Eu2MgZnAl6 (C222)

This crystal was derived from SrMgAl3 (I-4m2) by replacing Sr by Eu, then replacing 50% of the Mg by Zn in an ordered pattern.

How was it computed?
The geometry is from PBEsol (our DFT code, 420 eV cutoff) under symmetry constraints. Values from the hybrid HSE06 (our DFT code) follow a separate relaxation.

Computing times, on virtual CPUs of a shared AMD EPYC server
Method | k-points | One run
PBEsol (our DFT code) | 6×5×6 | 88 s on 1 CPU
r2SCAN (our DFT code) | 6×5×6 | 2 min on 1 CPU
HSE06 (our DFT code) | 6×5×6 | 88 s on 12 CPUs
One run is the wall time to compute the 10-atom cell from scratch, at fixed geometry with those k-points, plus any analysis of its bands, orbitals and charges, which differs between methods.

PBEsol: Without U the 4f levels lie too near the Fermi level. HSE06: An open 4f shell can settle in one of several states, which need not be the lowest. HSE06 tends to make a metal's bands too wide and its moments too large, so a GGA is often nearer to measurement. Bulk Eu2MgZnAl6 was computed with parallel spins. At its relaxed geometry under PBEsol, the lower of two antiparallel starts ends within 15 meV per magnetic atom, so the true order is left open.

Where are the atoms?
The crystal is orthorhombic (C222). Its primitive cell in extended XYZ format, in Å:
10
Lattice="4.2683 4.2683 0 4.2783 -4.2783 0 -2.1342 -2.1342 -5.6776" pbc="T T T"
Zn 4.276 -2.142 -2.839
Mg 0.002 -2.137 -2.839
Al 2.142 -4.276 -2.839
Al 2.137 -0.002 -2.839
Al 2.229 -2.146 -1.263
Al 6.323 -2.138 -1.263
Al 4.272 -4.189 -4.414
Al 4.28 -0.094 -4.414
Eu 0.01 -0.01 0
Eu 4.263 0.005 0

What does the calculation predict?
Formation energy (eV/atom): PBEsol gives −0.281, HSE06 gives −0.283
Spin moment per atom (μB): PBEsol gives 1.39, HSE06 gives 1.41
Volume per atom (Å³): PBEsol gives 20.74, HSE06 gives 21.96
Bulk modulus (GPa): PBEsol gives 60, HSE06 gives 54

It has no band gap in PBEsol, and the states at the Fermi level are mainly Eu f. It has none in HSE06 either. r2SCAN-L in the program VASP has no result, as it failed a test of convergence.

What is known of its stability?
At 0 K, PBEsol finds no imaginary vibration at the zone centre. Its PBEsol energy of mixing from EuMgAl3 and EuZnAl3 in the I-4m2 structure is +4 meV/atom.